Relaxed structures: KNiRhCl6

One point defect at a time was put into KNiRhCl6: Cl vacancy; Ni-on-Cl antisite; Ni interstitial. The perfect cell has 27 atoms. Its lattice was held, and the atoms relaxed.

A neutral Cl vacancy in KNiRhCl6 (P312), 27-atom cell, spin-polarized, relaxed in PBEsol (VASP):
26
Lattice="-3.0344 -5.2558 7.0162 6.0689 0 7.0162 -3.0344 5.2558 7.0162" pbc="T T T"
Cl -1.889 -3.411 4.772
Cl 3.775 -0.012 4.788
Cl -1.943 3.367 4.802
K 5.984 0.015 6.96
K -0.018 0.022 7.066
Cl -1.12 -2.014 9.142
Cl 1.87 -3.396 9.237
Cl -3.816 0.044 9.154
Cl -1.102 2.053 9.174
Cl 2.166 0.016 9.268
Cl 1.927 3.356 9.281
Ni 3.032 -1.777 10.53
Ni -3.032 -1.737 10.488
Rh 3.043 1.746 10.547
Rh -3.016 1.782 10.471
Rh -0.023 -3.47 10.577
Ni 0.052 3.424 10.673
Cl -2.123 0.051 11.745
Cl -1.956 -3.349 11.826
Cl 3.945 0.019 11.802
Cl -1.988 3.401 11.779
Cl 1.185 -1.943 11.94
Cl 1.179 1.835 11.923
K -0.009 -0.046 14.065
Cl 1.885 -3.349 16.207
Cl 1.931 3.35 16.194

A neutral Ni-on-Cl antisite in KNiRhCl6 (P312), 27-atom cell, spin-polarized, relaxed in PBEsol (VASP):
27
Lattice="-3.0344 -5.2558 7.0162 6.0689 0 7.0162 -3.0344 5.2558 7.0162" pbc="T T T"
Ni 1.491 -0.069 3.646
Cl 3.911 0.01 4.72
Cl -2.033 0.052 4.726
Cl -1.919 3.414 4.685
K -0.077 0.077 7.122
Cl -1.131 -2.069 9.041
Cl -3.756 0.087 9.004
Cl 1.874 -3.357 9.159
Cl -1.064 2.094 9.168
Cl 1.933 3.333 9.209
Cl 2.165 0 9.261
Ni -3.047 -1.715 10.348
Rh -3.001 1.771 10.408
Rh -0.032 -3.488 10.459
Ni 3.044 -1.773 10.527
Rh 3.073 1.75 10.483
Ni 0.107 3.435 10.633
Cl -2.103 0.015 11.645
Cl -2.017 -3.394 11.71
Cl -4.924 1.791 11.689
Cl -2.036 3.37 11.805
Cl 1.266 1.824 11.929
Cl 1.33 -1.936 12.051
K 0.005 -0.051 13.995
Cl 1.885 -3.351 16.097
Cl 1.99 3.409 16.176
K 0.03 0.029 20.952

A neutral Ni interstitial in KNiRhCl6 (P312), 27-atom cell, spin-polarized, relaxed in PBEsol (VASP):
28
Lattice="-3.0344 -5.2558 7.0162 6.0689 0 7.0162 -3.0344 5.2558 7.0162" pbc="T T T"
Cl -1.74 -3.361 4.785
Cl 3.94 0.068 4.924
Cl -2.075 0.204 5.25
K -2.908 -5.17 7.043
K 0.674 -0.27 7.009
Ni -2.548 0.575 7.284
Cl -1.26 1.73 8.722
Cl -3.85 -0.002 8.941
Cl -0.988 -2.004 9.122
Cl 1.99 -3.421 9.217
Cl 2.027 3.237 9.257
Cl 2.26 0 9.535
Rh -2.986 1.727 10.311
Rh 0.088 -3.527 10.537
Ni -2.93 -1.8 10.46
Ni 3.103 -1.825 10.597
Ni 0.156 3.531 10.55
Rh 3.138 1.782 10.712
Cl -2.037 0.016 11.541
Cl -1.84 3.267 11.593
Cl -4.868 -1.743 11.803
Cl -1.82 -3.362 11.851
Cl 1.165 -1.967 11.902
Cl 1.202 1.966 11.984
K -0.233 -0.098 13.963
Cl -3.729 -0.015 16.221
Cl 1.947 3.408 16.19
Cl 1.983 -3.459 16.359
